Trigonal In2Zn2O5 from first principles

In2Zn2O5 was modelled from Sc2Zn2O5 (P-3m1; itself made from Ge2Sb2Te5 by substitution) by replacing Sc by In.

How was it computed?
We optimised the atoms and lattice with plane-wave rev-vdW-DF2 in VASP, keeping the symmetry. We then ran G0W0@PBE (ABINIT) on the result. For comparison we relaxed it with r2SCAN+rVV10 (VASP).

Computing times, on virtual CPUs of a shared AMD EPYC server
Method | k-points | One run
rev-vdW-DF2 (VASP) | 9×9×2 | not given
r2SCAN+rVV10 (VASP) | 9×9×2 | not given
TASK (VASP) | 9×9×2 | not given
RS-DDH (VASP) | 5×5×1 | not given
HSE06 (VASP) | 5×5×1 | not given
G0W0@PBE (ABINIT) | 4×4×1 | 21 min on 8 CPUs
evGW0@r2SCAN (VASP) | 5×5×1 | not given
One run is the wall time to compute the 9-atom cell from scratch, at fixed geometry with those k-points, plus any analysis of its bands, orbitals and charges, which differs between methods. One run of RS-DDH (VASP) leaves out the run for its permittivity.

The G0W0@PBE k-mesh misses a band edge, which was reached by a step of 0.10 eV along the rev-vdW-DF2 bands.

Where are the atoms?
The crystal is trigonal (P-3m1). Its primitive cell in POSCAR format:
In2Zn2O5
1.0
3.2476 0 0
-1.6238 2.8125 0
0 0 11.9457
O In Zn
5 2 2
Direct
0 0 0
0.6667 0.3333 0.8039
0.3333 0.6667 0.1961
0.3333 0.6667 0.6049
0.6667 0.3333 0.3951
0 0 0.677
0 0 0.323
0.3333 0.6667 0.9014
0.6667 0.3333 0.0986

What does the calculation predict?
Method | Band gap (eV) | Formation energy (eV/atom) | Volume per atom (Å³) | Bulk modulus (GPa)
rev-vdW-DF2 | 0.95 | −1.461 | 12.12 | 78
G0W0@PBE | 1.92 | n/a | n/a | n/a
r2SCAN+rVV10 | 1.53 | −1.609 | 11.77 | n/a

In rev-vdW-DF2 the gap is indirect; the valence edge is mainly O p; the conduction edge is mainly O s, Zn s and In s. The self-consistent evGW0@r2SCAN in the program VASP gives a band gap of 2.44 eV. The hybrid RS-DDH in the program VASP disagrees on the band gap, giving 2.61 eV. The hybrid HSE06 in the program VASP disagrees on the band gap, giving 2.41 eV.

What is known of its stability?
At 0 K, rev-vdW-DF2 finds no imaginary vibration at the zone centre.